Relaxed structures: PtAsF

In PtAsF at 2 GPa, every Pt atom was replaced by Zr, Rh, Sn or Ir. Each began in the structure of PtAsF, and the atoms and the lattice relaxed at 2 GPa within its symmetry.

PtAsF (P3m1), at 2 GPa, relaxed in vdW-DF-cx (SIESTA):
{"group": "P3m1", "cell": {"a": 3.429, "c": 4.729}, "sites": [["As", "1a", 0, 0, 0.7096], ["F", "1c", "2/3", "1/3", 0.285], ["Pt", "1b", "1/3", "2/3", 0.0054]]}

ZrAsF (P-6m2), at 2 GPa, relaxed in rev-vdW-DF2 (VASP):
{"group": "P-6m2", "cell": {"a": 3.857, "c": 3.624}, "sites": [["As", "1b", 0, 0, 0.5], ["F", "1e", "2/3", "1/3", 0], ["Zr", "1c", "1/3", "2/3", 0]]}

ZrAsF (P-6m2), at 2 GPa, relaxed in vdW-DF-cx (SIESTA):
{"group": "P-6m2", "cell": {"a": 3.851, "c": 3.605}, "sites": [["As", "1b", 0, 0, 0.5], ["F", "1e", "2/3", "1/3", 0], ["Zr", "1c", "1/3", "2/3", 0]]}

RhAsF (P3m1), at 2 GPa, relaxed in rev-vdW-DF2 (VASP):
{"group": "P3m1", "cell": {"a": 3.47, "c": 4.479}, "sites": [["As", "1a", 0, 0, 0.7262], ["F", "1c", "2/3", "1/3", 0.2831], ["Rh", "1b", "1/3", "2/3", 0.9907]]}

RhAsF (P3m1), at 2 GPa, relaxed in vdW-DF-cx (SIESTA):
{"group": "P3m1", "cell": {"a": 3.456, "c": 4.475}, "sites": [["As", "1a", 0, 0, 0.7239], ["F", "1c", "2/3", "1/3", 0.2827], ["Rh", "1b", "1/3", "2/3", 0.9934]]}

SnAsF (P3m1), at 2 GPa, relaxed in rev-vdW-DF2 (VASP):
{"group": "P3m1", "cell": {"a": 3.976, "c": 4.449}, "sites": [["As", "1a", 0, 0, 0.7238], ["F", "1c", "2/3", "1/3", 0.2777], ["Sn", "1b", "1/3", "2/3", 0.9984]]}

SnAsF (P3m1), at 2 GPa, relaxed in vdW-DF-cx (SIESTA):
{"group": "P3m1", "cell": {"a": 3.992, "c": 4.389}, "sites": [["As", "1a", 0, 0, 0.719], ["F", "1c", "2/3", "1/3", 0.2813], ["Sn", "1b", "1/3", "2/3", 0.9997]]}

IrAsF (P3m1), at 2 GPa, relaxed in rev-vdW-DF2 (VASP):
{"group": "P3m1", "cell": {"a": 3.585, "c": 4.296}, "sites": [["As", "1a", 0, 0, 0.7323], ["F", "1c", "2/3", "1/3", 0.2761], ["Ir", "1b", "1/3", "2/3", 0.9915]]}

IrAsF (P3m1), at 2 GPa, relaxed in vdW-DF-cx (SIESTA):
{"group": "P3m1", "cell": {"a": 3.618, "c": 4.09}, "sites": [["As", "1a", 0, 0, 0.7298], ["F", "1c", "2/3", "1/3", 0.2716], ["Ir", "1b", "1/3", "2/3", 0.9986]]}
